Relaxed structures: Mo4GaTe4Se4

Biaxial strain was applied to Mo4GaTe4Se4 in the (001) plane. Positive strain is tensile. The atoms and the rest of the lattice relaxed, so that the only stress is the imposed one.

Mo4GaTe4Se4 (F-43m), spin-polarized, relaxed in PBEsol (VASP):
{"group": "F-43m", "cell": {"a": 10.59}, "sites": [["Ga", "4a", 0, 0, 0], ["Mo", "16e", 0.096, 0.096, 0.596], ["Se", "16e", 0.1323, 0.1323, 0.3677], ["Te", "16e", 0.1385, 0.1385, 0.8615]]}

Mo4GaTe4Se4 (F-43m), -1.5% biaxial strain in the (001) plane, spin-polarized, relaxed in PBEsol (VASP):
{"group": "I-4m2", "cell": {"a": 7.376, "c": 10.742}, "sites": [["Ga", "2a", 0, 0, 0], ["Mo", "8i", 0, 0.192, 0.5963], ["Se", "8i", 0, 0.2707, 0.3715], ["Te", "8i", 0, 0.2738, 0.8587]]}

Mo4GaTe4Se4 (F-43m), -0.75% biaxial strain in the (001) plane, spin-polarized, relaxed in PBEsol (VASP):
{"group": "I-4m2", "cell": {"a": 7.432, "c": 10.669}, "sites": [["Ga", "2a", 0, 0, 0], ["Mo", "8i", 0, 0.1918, 0.5963], ["Se", "8i", 0, 0.2678, 0.3699], ["Te", "8i", 0, 0.2754, 0.8601]]}

Mo4GaTe4Se4 (F-43m), +0.75% biaxial strain in the (001) plane, spin-polarized, relaxed in PBEsol (VASP):
{"group": "I-4m2", "cell": {"a": 7.544, "c": 10.497}, "sites": [["Ga", "2a", 0, 0, 0], ["Mo", "8i", 0, 0.1923, 0.5953], ["Se", "8i", 0, 0.2609, 0.3649], ["Te", "8i", 0, 0.2785, 0.8632]]}

Mo4GaTe4Se4 (F-43m), +1.5% biaxial strain in the (001) plane, spin-polarized, relaxed in PBEsol (VASP):
{"group": "I-4m2", "cell": {"a": 7.6, "c": 10.407}, "sites": [["Ga", "2a", 0, 0, 0], ["Mo", "8i", 0, 0.1927, 0.5945], ["Se", "8i", 0, 0.257, 0.3619], ["Te", "8i", 0, 0.2799, 0.8647]]}

Mo4GaTe4Se4 (F-43m), +1.5% biaxial strain in the (001) plane, other dimensions held, spin-polarized, relaxed in PBEsol (VASP):
{"group": "I-4m2", "cell": {"a": 7.6, "c": 10.589}, "sites": [["Ga", "2a", 0, 0, 0], ["Mo", "8i", 0, 0.1916, 0.5952], ["Se", "8i", 0, 0.2589, 0.3664], ["Te", "8i", 0, 0.2784, 0.8629]]}
